MoBr2Cl2 (C2/m)

This crystal was built from MoBr4 (C2/m) by replacing 50% of the Br by Cl in an ordered pattern.

Our DFT code relaxed the cell in r2SCAN+rVV10, with our DFT code's soft PAW datasets, plane waves to 500 eV, Gaussian smearing of 0.1 eV. That geometry also served for the hybrid HSE06 (our DFT code). A copy was also relaxed with rVV10 (our DFT code).

Computing times, on virtual CPUs of a shared AMD EPYC server
Method | k-points | One run
r2SCAN+rVV10 (our DFT code) | 6×6×5 | 97 s on 2 CPUs
rVV10 (our DFT code) | 6×6×5 | 2 min on 1 CPU
r2SCAN+SOC (VASP) | 6×6×5 | not given
MS2 (VASP) | 6×6×5 | not given
TASK (VASP) | 6×6×5 | not given
HSE12s (VASP) | 3×3×3 | not given
HSE06 (our DFT code) | 6×6×5 | 63 s on 12 CPUs
PBEsol+DMFT (w2dynamics) | 6×6×6 | not given
One run is the wall time to compute the 10-atom cell from scratch, at fixed geometry with those k-points, plus any analysis of its bands, orbitals and charges, which differs between methods. DMFT's k-points and times are for primitive cells, which can have fewer atoms, and one run covers its bands and all the iterations of its loop.

The relaxed crystal lies within 0.1 Å of the higher symmetry Immm. In a test of crystals so near a higher symmetry, about one in twenty had stopped over 1 meV per atom short of its minimum. The formation energy's elemental references include the Br2 molecule. HSE06 tends to make a metal's bands too wide and its moments too large, so a GGA is often nearer to measurement. The density of states is a broadened average over interpolated bands, and can be 20% or more from the value at the Fermi level itself. Bulk MoBr2Cl2 was computed with parallel spins. At its relaxed geometry under rVV10, the lower of two antiparallel starts ends within 15 meV per magnetic atom, so the true order is left open.

The crystal is monoclinic, C2/m (No. 12), with a = 12.146 Å, b = 6.842 Å, c = 7.990 Å, β = 130.9°. Its sites are Br 4i (0.2230, 0, 0.219), 4i (0.6895, 0, 0.187); Cl 8j (0.0025, 0.236, 0.290); Mo 4g (0, 0.209, 0).

Property | r2SCAN+rVV10 | HSE06 | rVV10
Formation energy (eV/atom) | −1.030 | n/a | −0.976
Spin moment per atom (μB) | 0.20 | 0.20 | 0.20
Volume per atom (Å³) | 25.10 | n/a | 25.40
Bulk modulus (GPa) | 23 | n/a | 25
Density of states within 0.4 eV of E_F (states/eV per atom) | 0.33 | 0.20 | 0.43
Shear modulus (GPa) | 12 | n/a | 11

It has no band gap in r2SCAN+rVV10. It has none in HSE06 either. Local-orbital vdW-DF in the program SIESTA disagrees on the volume per atom, giving 27.96 Å³. Dynamical mean-field theory (PBEsol+DMFT in w2dynamics; U = 3.7 eV and J = 0.53 eV on Mo d; a static U of 3 eV on Br p and 4 eV on Cl p) describes the paramagnet at 600 K. Such results depend on U and J, and some true Mott insulators stay metals. The paramagnet is a metal whose quasiparticles are damped, so its mass enhancement is rough. It has a mass enhancement of 1.6 and unscreened d moments of up to 0.8 μB.

At 0 K, rVV10 finds no imaginary vibration at the zone centre. Its r2SCAN+rVV10 energy of mixing from MoBr4 and MoCl4 in the C2/m structure is −10 meV/atom.